Relaxed structures: RbPbSbCl6

Hydrostatic pressure was applied to RbPbSbCl6. The atoms and the lattice relaxed at each pressure.

RbPbSbCl6 (P312), relaxed in PBEsol+D3 (SIESTA) (doubtful: it relaxed to a cell whose proportions differ from the given one's by over 8%):
{"group": "P312", "cell": {"a": 7.274, "c": 6.42}, "sites": [["Cl", "6l", 0.394, 0.0213, 0.2498], ["Pb", "1d", "1/3", "2/3", 0.5], ["Rb", "1a", 0, 0, 0], ["Sb", "1f", "2/3", "1/3", 0.5]]}

RbPbSbCl6 (P312), at 0.5 GPa, relaxed in r2SCAN (our DFT code):
{"group": "P312", "cell": {"a": 7.265, "c": 6.731}, "sites": [["Cl", "6l", 0.3835, 0.0235, 0.2674], ["Pb", "1d", "1/3", "2/3", 0.5], ["Rb", "1a", 0, 0, 0], ["Sb", "1f", "2/3", "1/3", 0.5]]}

RbPbSbCl6 (P312), at 0.5 GPa, relaxed in PBEsol (our DFT code):
{"group": "P312", "cell": {"a": 7.193, "c": 6.72}, "sites": [["Cl", "6l", 0.3835, 0.0226, 0.2671], ["Pb", "1d", "1/3", "2/3", 0.5], ["Rb", "1a", 0, 0, 0], ["Sb", "1f", "2/3", "1/3", 0.5]]}

RbPbSbCl6 (P312), at 0.5 GPa, relaxed in PBEsol+D3 (SIESTA):
{"group": "P312", "cell": {"a": 7.248, "c": 6.288}, "sites": [["Cl", "6l", 0.3928, 0.0211, 0.2455], ["Pb", "1d", "1/3", "2/3", 0.5], ["Rb", "1a", 0, 0, 0], ["Sb", "1f", "2/3", "1/3", 0.5]]}

RbPbSbCl6 (P312), at 1 GPa, relaxed in r2SCAN (our DFT code):
{"group": "P312", "cell": {"a": 7.251, "c": 6.537}, "sites": [["Cl", "6l", 0.3851, 0.0231, 0.2604], ["Pb", "1d", "1/3", "2/3", 0.5], ["Rb", "1a", 0, 0, 0], ["Sb", "1f", "2/3", "1/3", 0.5]]}

RbPbSbCl6 (P312), at 1 GPa, relaxed in PBEsol (our DFT code):
{"group": "P312", "cell": {"a": 7.182, "c": 6.501}, "sites": [["Cl", "6l", 0.3858, 0.0222, 0.2589], ["Pb", "1d", "1/3", "2/3", 0.5], ["Rb", "1a", 0, 0, 0], ["Sb", "1f", "2/3", "1/3", 0.5]]}

RbPbSbCl6 (P312), at 1 GPa, relaxed in PBEsol+D3 (SIESTA):
{"group": "P312", "cell": {"a": 7.224, "c": 6.181}, "sites": [["Cl", "6l", 0.3917, 0.0208, 0.2422], ["Pb", "1d", "1/3", "2/3", 0.5], ["Rb", "1a", 0, 0, 0], ["Sb", "1f", "2/3", "1/3", 0.5]]}

RbPbSbCl6 (P312), at 1.5 GPa, relaxed in r2SCAN (our DFT code):
{"group": "P312", "cell": {"a": 7.234, "c": 6.397}, "sites": [["Cl", "6l", 0.3858, 0.0228, 0.2555], ["Pb", "1d", "1/3", "2/3", 0.5], ["Rb", "1a", 0, 0, 0], ["Sb", "1f", "2/3", "1/3", 0.5]]}

RbPbSbCl6 (P312), at 1.5 GPa, relaxed in PBEsol (our DFT code):
{"group": "P312", "cell": {"a": 7.166, "c": 6.35}, "sites": [["Cl", "6l", 0.3867, 0.0219, 0.2533], ["Pb", "1d", "1/3", "2/3", 0.5], ["Rb", "1a", 0, 0, 0], ["Sb", "1f", "2/3", "1/3", 0.5]]}

RbPbSbCl6 (P312), at 1.5 GPa, relaxed in PBEsol+D3 (SIESTA):
{"group": "P312", "cell": {"a": 7.206, "c": 6.091}, "sites": [["Cl", "6l", 0.3903, 0.0207, 0.2398], ["Pb", "1d", "1/3", "2/3", 0.5], ["Rb", "1a", 0, 0, 0], ["Sb", "1f", "2/3", "1/3", 0.5]]}
